Computed properties of CuOI (Pna21)

This crystal was modelled from CuOCl (Pna21) by replacing Cl by I.

The geometry is from r2SCAN+D3(BJ) (our DFT code, 500 eV cutoff) under symmetry constraints. Values from the hybrid HSE06+D3(BJ) (our DFT code) follow a separate relaxation.

Computing times, on virtual CPUs of a shared AMD EPYC server
Method | k-points | One run
r2SCAN+D3(BJ) (our DFT code) | 2×3×2 | 2.3 min on 12 CPUs
r2SCAN+D3(BJ) (VASP) | 2×3×2 | not given
r2SCAN (our DFT code) | 2×3×2 | 1.8 min on 8 CPUs
PBEsol0 (VASP) | 1×2×1 | not given
HSE06+D3(BJ) (our DFT code) | 2×3×2 | 3 min on 16 CPUs
One run is the wall time to compute the 48-atom cell from scratch, at fixed geometry with those k-points, plus any analysis of its bands, orbitals and charges, which differs between methods.

An atom moved by 1.1 Å as the cell relaxed, so its bonds may not be those that it was built with. The cell's proportions changed by 44% as it relaxed. Spin-orbit coupling is left out of the properties listed below, though the crystal holds I. The formation energy's elemental references include the I2 molecule. HSE06+D3(BJ) (our DFT code): In tests on layered crystals, this functional made a layer's own lattice about 1% too small, and put the layers about 3% too close.

data_CuOI
_symmetry_space_group_name_H-M 'Pna21'
_symmetry_Int_Tables_number 33
_cell_length_a 11.24
_cell_length_b 6.589
_cell_length_c 16.234
_cell_angle_alpha 90
_cell_angle_beta 90
_cell_angle_gamma 90
loop_
_atom_site_label
_atom_site_fract_x
_atom_site_fract_y
_atom_site_fract_z
O1 0.4395 0.2638 0.0327
O2 0.4449 0.2349 0.4645
O3 0.148 0.0238 0.035
O4 0.1548 0.4701 0.4763
I1 0.014 0.9273 0.1839
I2 0.1258 0.2529 0.8018
I3 0.176 0.0605 0.3859
I4 0.1771 0.4589 0.1127
Cu1 0.0078 0.0074 0.4907
Cu2 0.0033 0.4938 0.009
Cu3 0.2811 0.1864 0.0342
Cu4 0.2869 0.31 0.4732

At 0 K, rVV10 in our DFT code finds a vibration that is very soft or unstable.

Band gap (eV): r2SCAN+D3(BJ) gives 0.08, HSE06+D3(BJ) gives 0.28
Formation energy (eV/atom): r2SCAN+D3(BJ) gives −0.409, HSE06+D3(BJ) gives −0.212
Volume per atom (Å³): r2SCAN+D3(BJ) gives 25.05, HSE06+D3(BJ) gives 24.07
Highest TO phonon at Γ (cm⁻¹): HSE06+D3(BJ) gives 710

The hybrid PBEsol0 in the program VASP disagrees on the band gap, giving 1.07 eV. LDA in the program VASP disagrees on the formation energy, giving −0.566 eV/atom. Local-orbital LDA in the program SIESTA has no result, as it relaxes the crystal to another structure. SCAN+rVV10 in the program VASP has no result, as its relaxation didn't settle in 14 steps.